Relaxed structures: Ta2W3

Films of Ta2W3 with (010) faces were cut to different thicknesses. Each has the bulk's composition, and bare surfaces. Indices refer to the conventional cell of the ordered crystal (Fmmm). On the cubic axes of the simpler crystal in which Ta and W aren't told apart, (010) is of the type {110}. The in-plane lattice was held at the bulk's, and all atoms relaxed.

Ta2W3 (Fmmm), relaxed in PBEsol (Quantum ESPRESSO):
{"group": "Fmmm", "cell": {"a": 3.177, "b": 4.554, "c": 22.588}, "sites": [["Ta", "8i", 0, 0, 0.1973], ["W", "4a", 0, 0, 0], ["W", "8i", 0, 0, 0.4032]]}

The (010) surface of Ta2W3 (Fmmm), 4.6 Å film, relaxed in PBEsol (Quantum ESPRESSO):
10
Lattice="11.4048 0.0003 0 -0.4425 3.1458 0 0 0 15.2783" pbc="T T F"
Ta 6.751 0.95 6.498
Ta 4.212 2.196 6.498
W 2.236 0.315 6.623
W -0.221 1.573 6.641
W 8.726 2.831 6.623
W 0 0 8.638
W 8.947 1.259 8.656
W 2.015 1.888 8.656
Ta 4.433 0.624 8.78
Ta 6.529 2.522 8.78

The (010) surface of Ta2W3 (Fmmm), 6.8 Å film, relaxed in PBEsol (Quantum ESPRESSO):
15
Lattice="11.4048 0.0003 0 -0.4425 3.1458 0 0 0 17.5566" pbc="T T F"
Ta 6.785 0.954 6.471
Ta 4.178 2.192 6.471
W 2.17 0.305 6.606
W -0.221 1.573 6.613
W 8.793 2.841 6.606
W 0 0 8.778
Ta 4.448 0.626 8.778
W 8.972 1.262 8.778
W 1.99 1.884 8.778
Ta 6.515 2.52 8.778
W -0.221 1.573 10.944
W 2.17 0.305 10.95
W 8.793 2.841 10.95
Ta 6.785 0.954 11.086
Ta 4.178 2.192 11.086

The (010) surface of Ta2W3 (Fmmm), 9.1 Å film, relaxed in PBEsol (Quantum ESPRESSO):
20
Lattice="11.4048 0.0003 0 -0.4425 3.1458 0 0 0 19.8349" pbc="T T F"
Ta 6.801 0.957 6.467
Ta 4.161 2.189 6.467
W 2.16 0.304 6.615
W -0.221 1.573 6.618
W 8.802 2.842 6.615
W 0 0 8.799
Ta 4.438 0.624 8.752
W 8.989 1.264 8.784
W 1.973 1.882 8.784
Ta 6.524 2.522 8.752
W -0.221 1.573 11.036
W 2.194 0.309 11.051
Ta 6.745 0.949 11.083
Ta 4.217 2.197 11.083
W 8.768 2.837 11.051
W 0 0 13.217
W 9.023 1.269 13.22
W 1.939 1.877 13.22
Ta 4.382 0.616 13.368
Ta 6.58 2.53 13.368
